Relaxed structures from a DFT study of GaN (P63mc) with Ge on 6.25% of the Ga sites (2.7×10²¹ cm⁻³); periodic array of neutral dopants, at the undoped r2SCAN lattice

They can include metastable forms, forms that only their symmetry keeps from distorting, and reference structures, such as a clean host or a free molecule. Many lattices were held, and may come from another functional.

A doped cell (Ga15GeN16), relaxed in r2SCAN on the undoped crystal's lattice:
{"group": "P3m1", "cell": {"a": 6.368, "c": 10.369}, "sites": [["Ga", "1a", 0, 0, 0.2484], ["Ga", "1a", 0, 0, 0.7506], ["Ga", "1b", "1/3", "2/3", 0.0004], ["Ga", "3d", 0.3313, 0.1656, 0.4985], ["Ga", "3d", 0.3331, 0.1665, 0.0002], ["Ga", "3d", 0.5001, 0.0002, 0.7521], ["Ga", "3d", 0.5011, 0.0022, 0.2492], ["Ge", "1b", "1/3", "2/3", 0.5004], ["N", "1a", 0, 0, 0.061], ["N", "1a", 0, 0, 0.5617], ["N", "1b", "1/3", "2/3", 0.3162], ["N", "1b", "1/3", "2/3", 0.812], ["N", "3d", 0.0004, 0.5002, 0.062], ["N", "3d", 0.0061, 0.5031, 0.5605], ["N", "3d", 0.3329, 0.1664, 0.3113], ["N", "3d", 0.3332, 0.1666, 0.8114]]}
